Relaxed structures: Ti2AlC

The amount of Ir in Ti2AlC was varied, by putting it in place of one Al atom in cells of 32 and 16 atoms. In each cell the atoms and the lattice relaxed.

Ti2AlC (P63/mmc), relaxed in rVV10 (Quantum ESPRESSO):
{"group": "P6_3/mmc", "cell": {"a": 3.075, "c": 13.728}, "sites": [["Al", "2c", "1/3", "2/3", 0.25], ["C", "2a", 0, 0, 0], ["Ti", "4f", "1/3", "2/3", 0.5842]]}

Ti2AlC (P63/mmc), relaxed in vdW-DF3-opt1 (Quantum ESPRESSO):
{"group": "P6_3/mmc", "cell": {"a": 3.047, "c": 13.626}, "sites": [["Al", "2c", "1/3", "2/3", 0.25], ["C", "2a", 0, 0, 0], ["Ti", "4f", "1/3", "2/3", 0.5837]]}

Ir substituting for Al in Ti2AlC (P63/mmc), 12.5% Ir, relaxed in r2SCAN (our DFT code):
{"group": "P-6m2", "cell": {"a": 6.077, "c": 13.693}, "sites": [["Al", "1f", "2/3", "1/3", 0.5], ["Al", "3j", 0.5058, 0.0116, 0], ["Al", "3k", 0.1669, 0.3338, 0.5], ["C", "2h", "1/3", "2/3", 0.2482], ["C", "6n", 0.3321, 0.1661, 0.2494], ["Ir", "1a", 0, 0, 0], ["Ti", "2g", 0, 0, 0.3341], ["Ti", "2i", "2/3", "1/3", 0.1661], ["Ti", "6n", 0.001, 0.5005, 0.3328], ["Ti", "6n", 0.1643, 0.3287, 0.1625]]}

Ir substituting for Al in Ti2AlC (P63/mmc), 12.5% Ir, relaxed in PBEsol (our DFT code):
{"group": "P-6m2", "cell": {"a": 6.04, "c": 13.615}, "sites": [["Al", "1f", "2/3", "1/3", 0.5], ["Al", "3j", 0.5058, 0.0115, 0], ["Al", "3k", 0.1667, 0.3335, 0.5], ["C", "2h", "1/3", "2/3", 0.2479], ["C", "6n", 0.3321, 0.166, 0.2493], ["Ir", "1a", 0, 0, 0], ["Ti", "2g", 0, 0, 0.3338], ["Ti", "2i", "2/3", "1/3", 0.1663], ["Ti", "6n", 0.001, 0.5005, 0.3326], ["Ti", "6n", 0.1644, 0.3289, 0.1629]]}

Ir substituting for Al in Ti2AlC (P63/mmc), 12.5% Ir, relaxed in vdW-DF3-opt1 (Quantum ESPRESSO):
{"group": "P-6m2", "cell": {"a": 6.061, "c": 13.594}, "sites": [["Al", "1f", "2/3", "1/3", 0.5], ["Al", "3j", 0.5066, 0.0132, 0], ["Al", "3k", 0.1668, 0.3337, 0.5], ["C", "2h", "1/3", "2/3", 0.2479], ["C", "6n", 0.332, 0.166, 0.2492], ["Ir", "1a", 0, 0, 0], ["Ti", "2g", 0, 0, 0.3342], ["Ti", "2i", "2/3", "1/3", 0.1659], ["Ti", "6n", 0.0009, 0.5005, 0.333], ["Ti", "6n", 0.1646, 0.3292, 0.1623]]}

Ir substituting for Al in Ti2AlC (P63/mmc), 12.5% Ir, relaxed in r2SCAN+SOC (our DFT code):
{"group": "P-6m2", "cell": {"a": 6.078, "c": 13.691}, "sites": [["Al", "1f", "2/3", "1/3", 0.5], ["Al", "3j", 0.5055, 0.0111, 0], ["Al", "3k", 0.1669, 0.3339, 0.5], ["C", "2h", "1/3", "2/3", 0.2482], ["C", "6n", 0.3322, 0.1661, 0.2494], ["Ir", "1a", 0, 0, 0], ["Ti", "2g", 0, 0, 0.3341], ["Ti", "2i", "2/3", "1/3", 0.166], ["Ti", "6n", 0.001, 0.5005, 0.3328], ["Ti", "6n", 0.1644, 0.3287, 0.1625]]}

Ir substituting for Al in Ti2AlC (P63/mmc), 12.5% Ir, relaxed in HSE06 (our DFT code):
{"group": "P-6m2", "cell": {"a": 6.051, "c": 13.654}, "sites": [["Al", "1f", "2/3", "1/3", 0.5], ["Al", "3j", 0.5057, 0.0115, 0], ["Al", "3k", 0.1666, 0.3332, 0.5], ["C", "2h", "1/3", "2/3", 0.2484], ["C", "6n", 0.3323, 0.1662, 0.2497], ["Ir", "1a", 0, 0, 0], ["Ti", "2g", 0, 0, 0.3339], ["Ti", "2i", "2/3", "1/3", 0.1666], ["Ti", "6n", 0.001, 0.5005, 0.3326], ["Ti", "6n", 0.164, 0.328, 0.163]]}

Ir substituting for Al in Ti2AlC (P63/mmc), 25% Ir, relaxed in r2SCAN (our DFT code):
16
Lattice="3.0302 0 0 -1.5151 2.6242 0 0 0 27.2058" pbc="T T T"
C 0 0 0.106
Ti 1.515 0.875 1.323
Ir 0 1.749 3.401
Ti 1.515 0.875 5.478
C 0 0 6.695
Ti 0 1.749 7.846
Al 1.515 0.875 10.127
Ti 0 1.749 12.413
C 0 0 13.566
Ti 1.515 0.875 14.719
Al 0 1.749 17.004
Ti 1.515 0.875 19.288
C 0 0 20.441
Ti 0 1.749 21.594
Al 1.515 0.875 23.88
Ti 0 1.749 26.162

Ir substituting for Al in Ti2AlC (P63/mmc), 25% Ir, relaxed in PBEsol (our DFT code):
16
Lattice="3.0093 0 0 -1.5046 2.6061 0 0 0 27.0754" pbc="T T T"
C 0 0 0.106
Ti 1.505 0.869 1.313
Ir 0 1.737 3.384
Ti 1.505 0.869 5.456
C 0 0 6.663
Ti 0 1.737 7.808
Al 1.505 0.869 10.078
Ti 0 1.737 12.356
C 0 0 13.501
Ti 1.505 0.869 14.647
Al 0 1.737 16.922
Ti 1.505 0.869 19.197
C 0 0 20.343
Ti 0 1.737 21.488
Al 1.505 0.869 23.766
Ti 0 1.737 26.036

Ir substituting for Al in Ti2AlC (P63/mmc), 25% Ir, relaxed in rVV10 (Quantum ESPRESSO):
16
Lattice="3.0515 0 0 -1.5257 2.6427 0 0 0 27.3001" pbc="T T T"
C 0 0 0.083
Ti 1.526 0.881 1.304
Ir 0 1.762 3.413
Ti 1.526 0.881 5.521
C 0 0 6.742
Ti 0 1.762 7.906
Al 1.526 0.881 10.179
Ti 0 1.762 12.458
C 0 0 13.621
Ti 1.526 0.881 14.786
Al 0 1.762 17.063
Ti 1.526 0.881 19.339
C 0 0 20.504
Ti 0 1.762 21.667
Al 1.526 0.881 23.946
Ti 0 1.762 26.219

Ir substituting for Al in Ti2AlC (P63/mmc), 25% Ir, relaxed in vdW-DF3-opt1 (Quantum ESPRESSO):
16
Lattice="3.0193 0 0 -1.5097 2.6148 0 0 0 27.0546" pbc="T T T"
C 0 0 0.104
Ti 1.51 0.872 1.313
Ir 0 1.743 3.382
Ti 1.51 0.872 5.451
C 0 0 6.66
Ti 0 1.743 7.81
Al 1.51 0.872 10.073
Ti 0 1.743 12.342
C 0 0 13.491
Ti 1.51 0.872 14.642
Al 0 1.743 16.909
Ti 1.51 0.872 19.177
C 0 0 20.327
Ti 0 1.743 21.476
Al 1.51 0.872 23.745
Ti 0 1.743 26.008

Ir substituting for Al in Ti2AlC (P63/mmc), 25% Ir, relaxed in r2SCAN+SOC (our DFT code):
16
Lattice="3.0298 0 0 -1.5149 2.6239 0 0 0 27.2174" pbc="T T T"
C 0 0 0.103
Ti 1.515 0.875 1.321
Ir 0 1.749 3.402
Ti 1.515 0.875 5.483
C 0 0 6.701
Ti 0 1.749 7.851
Al 1.515 0.875 10.133
Ti 0 1.749 12.42
C 0 0 13.572
Ti 1.515 0.875 14.726
Al 0 1.749 17.011
Ti 1.515 0.875 19.296
C 0 0 20.449
Ti 0 1.749 21.602
Al 1.515 0.875 23.889
Ti 0 1.749 26.171

Ir substituting for Al in Ti2AlC (P63/mmc), 25% Ir, relaxed in HSE06 (our DFT code):
16
Lattice="3.0202 0 0 -1.5101 2.6156 0 0 0 27.0869" pbc="T T T"
C 0 0 0.111
Ti 1.51 0.872 1.332
Ir 0 1.744 3.386
Ti 1.51 0.872 5.44
C 0 0 6.66
Ti 0 1.744 7.795
Al 1.51 0.872 10.074
Ti 0 1.744 12.36
C 0 0 13.502
Ti 1.51 0.872 14.646
Al 0 1.744 16.929
Ti 1.51 0.872 19.213
C 0 0 20.357
Ti 0 1.744 21.498
Al 1.51 0.872 23.784
Ti 0 1.744 26.063
